Relaxed structures: YbRu2P2

In YbRu2P2, every Yb atom was replaced by Ca, Y or La. Each began in the structure of YbRu2P2, and the atoms and the lattice relaxed within its symmetry.

YbRu2P2 (I4/mmm), relaxed in BEEF-vdW (VASP):
{"group": "I4/mmm", "cell": {"a": 4.069, "c": 9.546}, "sites": [["P", "4e", 0, 0, 0.3714], ["Ru", "4d", 0, 0.5, 0.25], ["Yb", "2a", 0, 0, 0]]}

YbRu2P2 (I4/mmm), relaxed in HSE06 (our DFT code):
{"group": "I4/mmm", "cell": {"a": 4.028, "c": 9.707}, "sites": [["P", "4e", 0, 0, 0.3672], ["Ru", "4d", 0, 0.5, 0.25], ["Yb", "2a", 0, 0, 0]]}

YbRu2P2 (I4/mmm), relaxed in HISS (our DFT code):
{"group": "I4/mmm", "cell": {"a": 4.019, "c": 9.644}, "sites": [["P", "4e", 0, 0, 0.3664], ["Ru", "4d", 0, 0.5, 0.25], ["Yb", "2a", 0, 0, 0]]}

CaRu2P2 (I4/mmm), relaxed in BEEF-vdW (VASP):
{"group": "I4/mmm", "cell": {"a": 4.08, "c": 9.849}, "sites": [["Ca", "2a", 0, 0, 0], ["P", "4e", 0, 0, 0.3673], ["Ru", "4d", 0, 0.5, 0.25]]}

YRu2P2 (I4/mmm), relaxed in BEEF-vdW (VASP):
{"group": "I4/mmm", "cell": {"a": 4.053, "c": 9.565}, "sites": [["P", "4e", 0, 0, 0.376], ["Ru", "4d", 0, 0.5, 0.25], ["Y", "2a", 0, 0, 0]]}

YRu2P2 (I4/mmm), relaxed in HISS (our DFT code):
{"group": "I4/mmm", "cell": {"a": 4.009, "c": 9.423}, "sites": [["P", "4e", 0, 0, 0.3735], ["Ru", "4d", 0, 0.5, 0.25], ["Y", "2a", 0, 0, 0]]}

LaRu2P2 (I4/mmm), relaxed in BEEF-vdW (VASP):
{"group": "I4/mmm", "cell": {"a": 4.052, "c": 10.9}, "sites": [["La", "2a", 0, 0, 0], ["P", "4e", 0, 0, 0.3572], ["Ru", "4d", 0, 0.5, 0.25]]}

LaRu2P2 (I4/mmm), relaxed in HSE06 (our DFT code):
{"group": "I4/mmm", "cell": {"a": 4.016, "c": 10.747}, "sites": [["La", "2a", 0, 0, 0], ["P", "4e", 0, 0, 0.3556], ["Ru", "4d", 0, 0.5, 0.25]]}

LaRu2P2 (I4/mmm), relaxed in HISS (our DFT code):
{"group": "I4/mmm", "cell": {"a": 4.008, "c": 10.737}, "sites": [["La", "2a", 0, 0, 0], ["P", "4e", 0, 0, 0.3541], ["Ru", "4d", 0, 0.5, 0.25]]}

CaRu2P2 (I4/mmm), held on the lattice of YbRu2P2, relaxed in r2SCAN (our DFT code):
{"group": "I4/mmm", "cell": {"a": 4.031, "c": 9.582}, "sites": [["Ca", "2a", 0, 0, 0], ["P", "4e", 0, 0, 0.3691], ["Ru", "4d", 0, 0.5, 0.25]]}

CaRu2P2 (I4/mmm), held on the lattice of YbRu2P2, relaxed in PBEsol (our DFT code):
{"group": "I4/mmm", "cell": {"a": 4.006, "c": 9.483}, "sites": [["Ca", "2a", 0, 0, 0], ["P", "4e", 0, 0, 0.3713], ["Ru", "4d", 0, 0.5, 0.25]]}

CaRu2P2 (I4/mmm), held on the lattice of YbRu2P2, relaxed in BEEF-vdW (VASP):
{"group": "I4/mmm", "cell": {"a": 4.069, "c": 9.543}, "sites": [["Ca", "2a", 0, 0, 0], ["P", "4e", 0, 0, 0.371], ["Ru", "4d", 0, 0.5, 0.25]]}

CaRu2P2 (I4/mmm), held on the lattice of YbRu2P2, relaxed in HSE06 (our DFT code):
{"group": "I4/mmm", "cell": {"a": 4.028, "c": 9.708}, "sites": [["Ca", "2a", 0, 0, 0], ["P", "4e", 0, 0, 0.3662], ["Ru", "4d", 0, 0.5, 0.25]]}

CaRu2P2 (I4/mmm), held on the lattice of YbRu2P2, relaxed in HISS (our DFT code):
{"group": "I4/mmm", "cell": {"a": 4.019, "c": 9.647}, "sites": [["Ca", "2a", 0, 0, 0], ["P", "4e", 0, 0, 0.3656], ["Ru", "4d", 0, 0.5, 0.25]]}
